Relaxed structures: CdZnSiO4

One point defect at a time was put into CdZnSiO4: O vacancy (site 2 of 6); Zn vacancy (6-fold site); Cd vacancy (6-fold site). The perfect cell has 28 atoms. Its lattice was held, and the atoms relaxed.

CdZnSiO4 (Cm), relaxed in PBEsol:
{"group": "Cm", "cell": {"a": 10.414, "b": 5.661, "c": 6.194, "beta": 120.99}, "sites": [["Cd", "2a", 0.1154, 0, 0.9005], ["Cd", "2a", 0.485, 0, 0.9791], ["O", "2a", 0.2361, 0, 0.6729], ["O", "2a", 0.2381, 0.5, 0.6668], ["O", "2a", 0.2495, 0.5, 0.2852], ["O", "2a", 0.2569, 0, 0.3], ["O", "4b", 0.0483, 0.2552, 0.2938], ["O", "4b", 0.4441, 0.2468, 0.6622], ["Si", "4b", 0.2462, 0.2539, 0.4891], ["Zn", "2a", 0.0066, 0.5, 0.5013], ["Zn", "2a", 0.4353, 0.5, 0.304]]}

A neutral O vacancy (site 2 of 6) in CdZnSiO4 (Cm), 28-atom cell, relaxed in PBEsol:
27
Lattice="0 -5.6615 0 -5.2053 2.8307 -0.1365 1.4493 -2.8307 -10.5859" pbc="T T T"
O -1.842 -5.661 -9.335
O -1.896 -2.831 -9.105
O -4 -4.125 -8.926
O -4 -1.536 -8.926
Zn 0.026 -2.831 -8.589
Si -2.42 -4.366 -8.326
Si -2.42 -1.296 -8.326
O -1.119 -4.226 -7.209
O -1.119 -1.435 -7.209
O -3.152 0 -7.244
Zn 0.508 -5.661 -7.099
Cd -0.069 -2.831 -5.783
Cd -1.9 0 -5.42
Zn -3.711 -2.831 -4.68
O -2.623 -4.26 -3.861
O -2.623 -1.402 -3.861
O -0.405 -5.661 -3.711
O -0.435 -2.831 -3.72
Zn -3.776 0 -2.779
Si -1.212 -4.275 -2.74
Si -1.212 -1.387 -2.74
O -1.935 0 -1.853
O -1.911 -2.831 -1.816
O 0.187 -4.154 -1.679
O 0.187 -1.508 -1.679
Cd -3.859 -2.831 -0.95
Cd -0.477 -2.831 -0.013

A neutral O vacancy (site 2 of 6) in CdZnSiO4 (Cm), 28-atom cell, relaxed in r2SCAN:
27
Lattice="0 -5.6539 0 -5.2039 2.8269 -0.1385 1.4453 -2.8269 -10.6038" pbc="T T T"
Cd 0.939 -5.654 -10.612
O -1.807 -5.654 -9.354
O -1.869 -2.827 -9.123
O -3.962 -4.122 -8.942
O -3.962 -1.532 -8.942
Zn 0.054 -2.827 -8.607
Si -2.389 -4.364 -8.355
Si -2.389 -1.29 -8.355
O -3.122 0 -7.278
O -1.104 -4.217 -7.234
O -1.104 -1.437 -7.234
Zn 0.516 -5.654 -7.101
Cd -0.078 -2.827 -5.782
Cd -1.917 0 -5.428
Zn -3.728 -2.827 -4.687
O -2.636 -4.253 -3.861
O -2.636 -1.401 -3.861
O -0.434 -5.654 -3.707
O -0.454 -2.827 -3.719
Zn -3.8 0 -2.779
Si -1.233 -4.269 -2.739
Si -1.233 -1.385 -2.739
O -1.96 0 -1.856
O -1.929 -2.827 -1.827
O 0.156 -4.153 -1.682
O 0.156 -1.501 -1.682
Cd -3.876 -2.827 -0.951

A neutral Zn vacancy (6-fold site) in CdZnSiO4 (Cm), 28-atom cell, spin-polarized, relaxed in PBEsol:
27
Lattice="0 -5.6615 0 -5.2053 2.8307 -0.1365 1.4493 -2.8307 -10.5859" pbc="T T T"
O -2.12 -2.831 -9.199
O 1.023 -7.12 -9.05
O -2.103 -5.661 -9.054
O 1.023 -4.203 -9.05
Zn -0.266 -2.831 -8.748
Si -2.817 -4.221 -8.127
Si -2.817 -1.44 -8.127
O -1.369 -4.19 -7.162
O -3.488 -2.831 -7.215
O -1.369 -1.471 -7.162
O -3.507 0 -7.113
Cd -0.234 -2.831 -5.863
Cd -1.751 -5.661 -5.565
O -0.192 -5.661 -3.8
O -2.343 -4.305 -3.847
Zn -3.518 -2.831 -3.824
O -2.343 -1.356 -3.847
O -0.21 -2.831 -3.728
Zn -3.491 0 -2.75
Si -0.95 -4.265 -2.744
Si -0.95 -1.397 -2.744
O -4.694 -1.369 -1.895
O -4.694 1.369 -1.895
O -1.705 -2.831 -1.809
O -1.624 0 -1.838
Cd -3.772 -2.831 -0.588
Cd -0.272 -2.831 -0.039

A neutral Cd vacancy (6-fold site) in CdZnSiO4 (Cm), 28-atom cell, spin-polarized, relaxed in PBEsol:
27
Lattice="0 -5.6615 0 -5.2053 2.8307 -0.1365 1.4493 -2.8307 -10.5859" pbc="T T T"
O 0.868 -7.099 -9.079
O -2.197 -5.661 -9.098
O 0.868 -4.224 -9.079
O -2.241 -2.831 -9.128
Zn -0.411 -2.831 -8.762
Zn -0.275 -5.661 -8.237
Si -2.938 -4.208 -8.147
Si -2.938 -1.453 -8.147
O -1.417 -4.265 -7.181
O -3.678 -2.831 -7.238
O -1.417 -1.396 -7.181
O -3.59 0 -7.122
Cd -0.356 -2.831 -5.883
Cd -1.975 0 -5.485
O -0.053 -5.661 -3.879
O -2.188 -4.268 -3.816
O 0.046 -2.831 -3.837
O -2.188 -1.394 -3.816
Zn -3.337 -2.831 -3.11
Si -0.697 -4.235 -2.859
Si -0.697 -1.427 -2.859
Zn -3.241 0 -2.511
O -1.405 -2.831 -1.962
O -4.428 -1.463 -2.033
O -4.428 1.463 -2.033
O -1.361 0 -1.831
Cd -4.945 -2.831 -0.325

A neutral Cd vacancy (6-fold site) in CdZnSiO4 (Cm), 28-atom cell, spin-polarized, relaxed in r2SCAN (doubtful):
27
Lattice="0 -5.6539 0 -5.2039 2.8269 -0.1385 1.4453 -2.8269 -10.6038" pbc="T T T"
O 0.853 -7.089 -9.082
O -2.211 -5.654 -9.114
O 0.853 -4.219 -9.082
O -2.261 -2.827 -9.148
Zn -0.43 -2.827 -8.787
Zn -0.292 -5.654 -8.243
Si -2.947 -4.203 -8.167
Si -2.947 -1.451 -8.167
O -3.684 -2.827 -7.257
O -1.436 -4.257 -7.204
O -1.436 -1.397 -7.204
O -3.606 0 -7.152
Cd -0.377 -2.827 -5.888
Cd -2.02 0 -5.492
O -0.041 -5.654 -3.885
O -2.168 -4.253 -3.815
O 0.047 -2.827 -3.842
O -2.168 -1.401 -3.815
Zn -3.33 -2.827 -3.133
Si -0.677 -4.228 -2.874
Si -0.677 -1.426 -2.874
Zn -3.218 0 -2.44
O -4.417 -1.463 -2.051
O -4.417 1.463 -2.051
O -1.377 -2.827 -1.962
O -1.34 0 -1.847
Cd -4.934 -2.827 -0.331
